Relaxed structures: Ba2Se3

In Ba2Se3, one Ba atom in 12 was replaced by Ca, Cs or La. All runs used one cell of 30 atoms, in which the atoms and the lattice relaxed.

Ba2Se3 (Cmc21), relaxed in r2SCAN:
{"group": "Cmc2_1", "cell": {"a": 8.598, "b": 9.151, "c": 8.501}, "sites": [["Ba", "8b", 0.242, 0.1329, 0.0006], ["Se", "4a", 0, 0.0996, 0.6873], ["Se", "4a", 0, 0.2824, 0.2459], ["Se", "4a", 0, 0.448, 0.7713]]}

Ba2Se3 (Cmc21), relaxed in r2SCAN+D3(BJ):
{"group": "Cmc2_1", "cell": {"a": 8.544, "b": 9.045, "c": 8.461}, "sites": [["Ba", "8b", 0.2419, 0.134, 0.9998], ["Se", "4a", 0, 0.0985, 0.3132], ["Se", "4a", 0, 0.282, 0.754], ["Se", "4a", 0, 0.445, 0.2274]]}

Ca substituting for Ba in Ba2Se3 (Cmc21), 1 in 12, relaxed in r2SCAN:
30
Lattice="-0.0604 0.0114 8.4212 8.5488 0.0728 -0.0608 4.388 13.7678 -0.0127" pbc="T T T"
Ba 2.335 3.353 0.035
Ba 6.539 7.944 -0.027
Ba 10.672 8.04 -0.043
Se 8.666 4.995 1.862
Se 4.296 9.713 1.902
Se 4.098 0.625 1.988
Se 8.737 2.523 2.179
Se 4.306 7.257 2.173
Se 8.589 11.925 2.153
Se 4.528 3.838 2.482
Se 8.546 8.331 2.601
Se 4.442 12.971 2.671
Ba 6.413 1.339 4.103
Ba 6.486 5.926 4.124
Ba 2.331 5.594 4.234
Ba 10.594 10.36 4.174
Ba 6.489 10.476 4.184
Ca 1.906 0.97 4.276
Se 8.454 13.407 6.002
Se 4.054 2.115 6.095
Se 8.598 4.185 6.094
Se 4.291 8.747 6.142
Se 8.637 6.634 6.322
Se 4.249 11.209 6.348
Se 8.515 0.987 6.657
Se 4.382 5.538 6.826
Se 8.553 10.22 6.865
Ba 6.405 3.349 8.307
Ba 10.689 12.617 8.334
Ba 6.33 12.595 8.389

Ca substituting for Ba in Ba2Se3 (Cmc21), 1 in 12, relaxed in PBEsol:
30
Lattice="-0.0507 0.0264 8.3425 8.4322 0.0172 -0.051 4.2435 13.2014 0.0166" pbc="T T T"
Ba 2.208 3.188 0.019
Ba 6.407 7.585 0.014
Ba 10.481 7.637 0.001
Ba 6.266 12.02 0.026
Se 8.471 4.827 1.825
Se 4.213 9.339 1.89
Se 4.085 0.667 1.954
Se 4.207 6.818 2.128
Se 8.567 2.299 2.156
Se 8.435 11.347 2.16
Se 4.344 3.691 2.46
Se 8.4 7.989 2.598
Se 4.324 12.452 2.682
Ba 6.338 1.233 4.133
Ba 6.33 5.648 4.128
Ca 1.961 1.005 4.219
Ba 2.185 5.424 4.201
Ba 10.448 9.921 4.169
Ba 6.363 10.041 4.203
Se 4.022 2.139 6.047
Se 8.406 3.909 6.046
Se 8.287 12.811 5.986
Se 4.191 8.281 6.099
Se 8.449 6.406 6.261
Se 4.159 10.792 6.314
Se 8.444 0.898 6.612
Se 4.248 5.279 6.746
Se 8.406 9.773 6.822
Ba 6.261 3.17 8.29
Ba 10.51 12.062 8.307

Ca substituting for Ba in Ba2Se3 (Cmc21), 1 in 12, relaxed in r2SCAN+D3(BJ):
30
Lattice="-0.0574 0.0184 8.3846 8.4914 0.0455 -0.0579 4.3162 13.5743 0.0001" pbc="T T T"
Ba 2.279 3.292 0.022
Ba 6.478 7.806 -0.013
Ba 10.576 7.886 -0.03
Ba 6.325 12.379 -0.009
Se 8.572 4.935 1.843
Se 4.255 9.602 1.89
Se 4.087 0.658 1.968
Se 8.658 2.46 2.171
Se 4.255 7.142 2.164
Se 8.514 11.756 2.16
Se 4.445 3.78 2.48
Se 8.477 8.2 2.61
Se 4.378 12.792 2.682
Ba 6.379 1.303 4.112
Ba 6.402 5.83 4.123
Ca 1.919 0.986 4.245
Ba 2.266 5.552 4.214
Ba 10.515 10.22 4.161
Ba 6.435 10.327 4.188
Se 8.367 13.198 5.985
Se 4.027 2.104 6.069
Se 8.5 4.071 6.061
Se 4.241 8.582 6.112
Se 8.545 6.523 6.301
Se 4.204 11.049 6.331
Se 8.475 0.94 6.642
Se 4.318 5.441 6.802
Se 8.477 10.056 6.853
Ba 6.325 3.266 8.295
Ba 10.604 12.422 8.315

Ca substituting for Ba in Ba2Se3 (Cmc21), 1 in 12, relaxed in HSE06:
30
Lattice="-0.0588 -0.0049 8.3953 8.5458 0.1145 -0.0592 4.4527 13.8589 -0.0382" pbc="T T T"
Ba 6.565 8.038 -0.05
Ba 10.701 8.167 -0.05
Ba 2.409 3.418 0.054
Se 8.724 5.012 1.877
Se 4.314 9.723 1.906
Se 4.07 0.553 2.006
Se 8.609 11.981 2.114
Se 8.769 2.576 2.157
Se 4.341 7.299 2.151
Se 4.612 3.854 2.464
Se 8.563 8.398 2.564
Se 4.484 13.028 2.622
Ba 6.407 1.367 4.053
Ba 6.546 5.978 4.091
Ba 6.504 10.542 4.141
Ba 2.417 5.579 4.225
Ba 10.6 10.424 4.16
Ca 1.867 0.937 4.28
Se 8.507 13.531 5.966
Se 4.064 2.114 6.073
Se 8.669 4.301 6.082
Se 4.321 8.868 6.124
Se 8.696 6.722 6.282
Se 4.274 11.299 6.302
Se 8.482 1.038 6.625
Se 4.446 5.599 6.796
Se 8.575 10.318 6.819
Ba 6.47 3.416 8.245
Ba 6.362 12.711 8.329
Ba 10.712 12.734 8.29

Cs substituting for Ba in Ba2Se3 (Cmc21), 1 in 12, spin-polarized, relaxed in r2SCAN:
30
Lattice="0.0261 -0.0064 8.5543 8.6691 0.0071 0.0264 4.3475 13.6011 0.0036" pbc="T T T"
Ba 6.532 3.206 0.032
Ba 10.878 12.237 0.058
Se 4.488 0.895 1.887
Se 8.642 5.955 1.985
Se 4.305 9.415 2
Se 4.31 6.839 2.259
Se 8.642 8.574 2.307
Se 4.366 3.49 2.418
Se 8.692 11.863 2.408
Se 8.623 3.217 2.535
Se 4.277 12.241 2.549
Cs 1.997 0.922 4.289
Ba 2.215 5.225 4.253
Ba 6.434 5.345 4.31
Ba 10.771 10.115 4.33
Ba 6.539 10.217 4.271
Ba 6.773 0.92 4.357
Se 8.693 6.754 6.244
Se 4.358 8.643 6.229
Se 4.488 2.132 6.344
Se 8.833 13.251 6.341
Se 8.694 4.287 6.442
Se 4.361 11.105 6.454
Se 4.324 5.403 6.92
Se 8.658 9.998 6.946
Se 8.642 0.913 7.331
Ba 2.225 3.151 8.536
Ba 6.515 7.722 8.494
Ba 10.845 7.713 8.507
Ba 6.555 12.272 8.557

Cs substituting for Ba in Ba2Se3 (Cmc21), 1 in 12, spin-polarized, relaxed in r2SCAN+D3(BJ):
30
Lattice="0.0236 -0.0145 8.515 8.6141 0.0063 0.0238 4.3188 13.4268 -0.0106" pbc="T T T"
Ba 6.487 3.176 0.024
Ba 6.49 12.123 -0.001
Ba 10.802 12.08 0.049
Se 4.459 0.9 1.876
Se 8.587 5.805 1.938
Se 4.275 9.368 1.971
Se 4.275 6.761 2.25
Se 8.582 8.451 2.298
Se 4.342 3.477 2.393
Se 8.637 11.647 2.379
Se 8.575 3.131 2.506
Se 4.254 12.112 2.517
Ba 2.205 5.163 4.234
Cs 1.986 0.903 4.273
Ba 6.731 0.914 4.34
Ba 6.388 5.302 4.285
Ba 10.695 9.966 4.313
Ba 6.504 10.079 4.257
Se 8.637 6.676 6.207
Se 4.329 8.504 6.19
Se 4.451 2.111 6.301
Se 8.77 13.053 6.284
Se 8.633 4.201 6.384
Se 4.329 10.972 6.408
Se 4.297 5.33 6.888
Se 8.601 9.85 6.918
Se 8.585 0.89 7.286
Ba 2.207 3.108 8.494
Ba 6.466 7.613 8.457
Ba 10.774 7.609 8.468
